Relaxed structures: C14H18Br2N2Pd

Hydrostatic pressure was applied to C14H18Br2N2Pd. The atoms and the lattice relaxed at each pressure.

C14H18Br2N2Pd (P-1), relaxed in rVV10:
{"group": "P-1", "cell": {"a": 7.5, "b": 7.873, "c": 7.875, "alpha": 112.19, "beta": 115.1, "gamma": 94.92}, "sites": [["Br", "2i", 0.2761, 0.3837, 0.1209], ["C", "2i", 0.1457, 0.0076, 0.3891], ["C", "2i", 0.1491, 0.3543, 0.5336], ["C", "2i", 0.2253, 0.8603, 0.4153], ["C", "2i", 0.2316, 0.1929, 0.5567], ["C", "2i", 0.3323, 0.8565, 0.0218], ["C", "2i", 0.394, 0.9025, 0.6084], ["C", "2i", 0.4787, 0.0902, 0.7724], ["H", "2i", 0.0096, 0.2998, 0.3801], ["H", "2i", 0.0148, 0.9788, 0.2391], ["H", "2i", 0.1126, 0.4274, 0.6589], ["H", "2i", 0.159, 0.7149, 0.2856], ["H", "2i", 0.205, 0.7524, 0.9978], ["H", "2i", 0.2643, 0.4608, 0.545], ["H", "2i", 0.2851, 0.9844, 0.0209], ["H", "2i", 0.36, 0.7887, 0.8888], ["H", "2i", 0.4653, 0.7928, 0.6337], ["N", "2i", 0.3934, 0.2306, 0.7462], ["Pd", "1e", 0.5, 0.5, 0]]}

C14H18Br2N2Pd (P-1), at 2 GPa, relaxed in r2SCAN+D3(BJ):
{"group": "P-1", "cell": {"a": 6.961, "b": 7.599, "c": 7.793, "alpha": 113.21, "beta": 95.11, "gamma": 113.71}, "sites": [["Br", "2i", 0.2756, 0.1366, 0.3877], ["C", "2i", 0.1342, 0.3718, 0.0106], ["C", "2i", 0.1416, 0.5324, 0.3611], ["C", "2i", 0.2093, 0.3957, 0.8589], ["C", "2i", 0.2234, 0.5482, 0.1958], ["C", "2i", 0.337, 0.0229, 0.8612], ["C", "2i", 0.3781, 0.5945, 0.8966], ["C", "2i", 0.469, 0.7657, 0.0858], ["H", "2i", 0.003, 0.2179, 0.9851], ["H", "2i", 0.0053, 0.6226, 0.6918], ["H", "2i", 0.1038, 0.6642, 0.435], ["H", "2i", 0.1393, 0.2597, 0.7128], ["H", "2i", 0.1993, 0.9945, 0.7557], ["H", "2i", 0.266, 0.5452, 0.4678], ["H", "2i", 0.289, 0.0242, 0.9907], ["H", "2i", 0.3728, 0.8886, 0.7929], ["H", "2i", 0.4472, 0.6173, 0.7832], ["N", "2i", 0.3863, 0.7415, 0.2298], ["Pd", "1f", 0.5, 0, 0.5]]}

C14H18Br2N2Pd (P-1), at 2 GPa, relaxed in rVV10:
{"group": "P-1", "cell": {"a": 6.979, "b": 7.675, "c": 7.819, "alpha": 113.03, "beta": 94.96, "gamma": 114.12}, "sites": [["Br", "2i", 0.2739, 0.1378, 0.3854], ["C", "2i", 0.1336, 0.3707, 0.0077], ["C", "2i", 0.1408, 0.5272, 0.3589], ["C", "2i", 0.2095, 0.3961, 0.8559], ["C", "2i", 0.2227, 0.5459, 0.1935], ["C", "2i", 0.3336, 0.023, 0.8639], ["C", "2i", 0.3796, 0.5951, 0.8942], ["C", "2i", 0.4706, 0.7656, 0.0835], ["H", "2i", 0.0018, 0.216, 0.9817], ["H", "2i", 0.0071, 0.6282, 0.6943], ["H", "2i", 0.1026, 0.6577, 0.4345], ["H", "2i", 0.1392, 0.2606, 0.7095], ["H", "2i", 0.1944, 0.9939, 0.7586], ["H", "2i", 0.2663, 0.5394, 0.4648], ["H", "2i", 0.2853, 0.0241, 0.994], ["H", "2i", 0.3686, 0.8888, 0.7956], ["H", "2i", 0.4491, 0.6189, 0.7804], ["N", "2i", 0.3866, 0.7404, 0.2279], ["Pd", "1f", 0.5, 0, 0.5]]}

C14H18Br2N2Pd (P-1), at 4 GPa, relaxed in r2SCAN+D3(BJ):
{"group": "P-1", "cell": {"a": 6.678, "b": 7.48, "c": 7.742, "alpha": 113.82, "beta": 95.01, "gamma": 113.16}, "sites": [["Br", "2i", 0.2753, 0.1462, 0.3886], ["C", "2i", 0.1279, 0.3616, 0.0085], ["C", "2i", 0.1355, 0.53, 0.3625], ["C", "2i", 0.2021, 0.3852, 0.8545], ["C", "2i", 0.2181, 0.5425, 0.1948], ["C", "2i", 0.3366, 0.0222, 0.8647], ["C", "2i", 0.3715, 0.5875, 0.8907], ["C", "2i", 0.4655, 0.7626, 0.0815], ["H", "2i", 0.0035, 0.7952, 0.0159], ["H", "2i", 0.0163, 0.6263, 0.6901], ["H", "2i", 0.0962, 0.665, 0.4372], ["H", "2i", 0.1305, 0.2457, 0.7074], ["H", "2i", 0.1933, 0.991, 0.7571], ["H", "2i", 0.2653, 0.5436, 0.4697], ["H", "2i", 0.2861, 0.0248, 0.995], ["H", "2i", 0.3771, 0.887, 0.7968], ["H", "2i", 0.4399, 0.6092, 0.7748], ["N", "2i", 0.3827, 0.7387, 0.2275], ["Pd", "1f", 0.5, 0, 0.5]]}

C14H18Br2N2Pd (P-1), at 4 GPa, relaxed in rVV10:
{"group": "P-1", "cell": {"a": 6.712, "b": 7.56, "c": 7.765, "alpha": 113.52, "beta": 94.98, "gamma": 113.55}, "sites": [["Br", "2i", 0.2728, 0.1459, 0.3858], ["C", "2i", 0.1285, 0.3618, 0.006], ["C", "2i", 0.1363, 0.5254, 0.3603], ["C", "2i", 0.203, 0.3867, 0.8518], ["C", "2i", 0.2185, 0.5411, 0.1926], ["C", "2i", 0.333, 0.0222, 0.8668], ["C", "2i", 0.3735, 0.589, 0.8886], ["C", "2i", 0.4672, 0.7633, 0.0795], ["H", "2i", 0.0029, 0.7955, 0.0188], ["H", "2i", 0.0162, 0.6311, 0.6924], ["H", "2i", 0.0971, 0.659, 0.4369], ["H", "2i", 0.1314, 0.2482, 0.7044], ["H", "2i", 0.1886, 0.9911, 0.7595], ["H", "2i", 0.2674, 0.5383, 0.4665], ["H", "2i", 0.2822, 0.0238, 0.9975], ["H", "2i", 0.3722, 0.8872, 0.7984], ["H", "2i", 0.4424, 0.612, 0.7726], ["N", "2i", 0.3835, 0.7382, 0.2258], ["Pd", "1f", 0.5, 0, 0.5]]}

C14H18Br2N2Pd (P-1), at 6 GPa, relaxed in r2SCAN+D3(BJ):
{"group": "P-1", "cell": {"a": 6.497, "b": 7.378, "c": 7.695, "alpha": 114.18, "beta": 95.02, "gamma": 112.68}, "sites": [["Br", "2i", 0.2747, 0.1523, 0.3886], ["C", "2i", 0.1244, 0.3548, 0.0073], ["C", "2i", 0.1316, 0.5294, 0.3636], ["C", "2i", 0.198, 0.378, 0.8514], ["C", "2i", 0.2149, 0.5391, 0.1943], ["C", "2i", 0.3366, 0.0214, 0.8664], ["C", "2i", 0.3675, 0.5829, 0.8866], ["C", "2i", 0.4629, 0.761, 0.0787], ["H", "2i", 0.0068, 0.8041, 0.0166], ["H", "2i", 0.0226, 0.6283, 0.6886], ["H", "2i", 0.0899, 0.6662, 0.438], ["H", "2i", 0.1259, 0.236, 0.7035], ["H", "2i", 0.1902, 0.988, 0.7565], ["H", "2i", 0.2656, 0.5453, 0.4722], ["H", "2i", 0.2836, 0.0249, 0.9972], ["H", "2i", 0.3809, 0.8854, 0.7993], ["H", "2i", 0.4356, 0.6037, 0.7691], ["N", "2i", 0.3805, 0.7371, 0.2261], ["Pd", "1f", 0.5, 0, 0.5]]}

C14H18Br2N2Pd (P-1), at 6 GPa, relaxed in rVV10:
{"group": "P-1", "cell": {"a": 6.533, "b": 7.469, "c": 7.726, "alpha": 114.08, "beta": 94.74, "gamma": 113.18}, "sites": [["Br", "2i", 0.2742, 0.1537, 0.3874], ["C", "2i", 0.1237, 0.3543, 0.0045], ["C", "2i", 0.1314, 0.5251, 0.3617], ["C", "2i", 0.1983, 0.3786, 0.8486], ["C", "2i", 0.2143, 0.5372, 0.1919], ["C", "2i", 0.3334, 0.0215, 0.8691], ["C", "2i", 0.3694, 0.5832, 0.8841], ["C", "2i", 0.4649, 0.7606, 0.0764], ["H", "2i", 0.0085, 0.8048, 0.0199], ["H", "2i", 0.0236, 0.6329, 0.6903], ["H", "2i", 0.0897, 0.6606, 0.4373], ["H", "2i", 0.1259, 0.2373, 0.7003], ["H", "2i", 0.186, 0.9879, 0.7596], ["H", "2i", 0.2662, 0.5407, 0.4695], ["H", "2i", 0.2801, 0.0243, 0.0003], ["H", "2i", 0.3765, 0.8856, 0.8016], ["H", "2i", 0.4384, 0.605, 0.7664], ["N", "2i", 0.3809, 0.736, 0.2241], ["Pd", "1f", 0.5, 0, 0.5]]}
